Monoclinic Cs3Rb3H3Br2Cl from first principles

This crystal was built from CsRbHCl (R3m) by replacing 66.7% of the Cl by Br in an ordered pattern.

Method
We optimised the atoms and lattice with plane-wave r2SCAN in our DFT code, keeping the symmetry. We then ran the hybrid HSE06 (Quantum ESPRESSO) and the hybrid DD-PBE0+SOC (our DFT code) on the result. For comparison we relaxed it with PBEsol (our DFT code).

Computing times, on virtual CPUs of a shared AMD EPYC server
Method | k-points | One run
r2SCAN (our DFT code) | 4×4×4 | 2.3 min on 1 CPU
PBEsol (our DFT code) | 4×4×4 | 73 s on 1 CPU
HSE06 (Quantum ESPRESSO) | 2×2×2 | not given
DD-PBE0+SOC (our DFT code) | 2×2×2 | 3.2 min on 2 CPUs
One run is the wall time to compute the 12-atom cell from scratch, at fixed geometry with those k-points, plus any analysis of its bands, orbitals and charges, which differs between methods. One run of DD-PBE0+SOC (our DFT code) leaves out the run for its permittivity.

The formation energy's elemental references include the Br2 molecule. DD-PBE0 is a dielectric-dependent global hybrid on PBE, whose share of exact exchange is 1/ε∞. By the cell's electronic permittivity in r2SCAN, 1/ε∞ is 39.2%.

Structure
The crystal is monoclinic, Cm (No. 8), with a = 8.099 Å, b = 14.016 Å, c = 8.208 Å, β = 109.2°. Its sites are H 4b (0.421, 0.1660, 0.760), 2a (0.916, 0, 0.760); Br 4b (0.430, 0.3325, 0.288); Cl 2a (0.429, 0, 0.288); Rb 4b (0.179, 0.3385, 0.551), 2a (0.193, 0, 0.546); Cs 4b (0.167, 0.1625, 0.990), 2a (0.657, 0, 0.997). Cs has 2 Br at 3.56 to 3.58, 1 Cl at 3.46 to 3.50 and 3 H at 3.22 to 3.30 Å; Rb has 2 Br at 3.40 to 3.41, 1 Cl at 3.29 to 3.32 and 3 H at 3.10 to 3.27 Å.

Properties
Property | Method and value
Band gap (eV) | r2SCAN gives 3.59, HSE06 gives 4.11, PBEsol gives 3.07, DD-PBE0+SOC gives 5.88
Formation energy (eV/atom) | r2SCAN gives −1.183, PBEsol gives −1.039
Volume per atom (Å³) | r2SCAN gives 36.67, PBEsol gives 35.10
Mean static permittivity | r2SCAN gives 6.6, PBEsol gives 7.4
Bulk modulus (GPa) | PBEsol gives 11
Harmonic-mean electron mass (m_e) | r2SCAN gives 0.504, PBEsol gives 0.476

In r2SCAN the valence edge is mainly H s.

Stability
At 0 K, r2SCAN finds no imaginary vibration at the zone centre.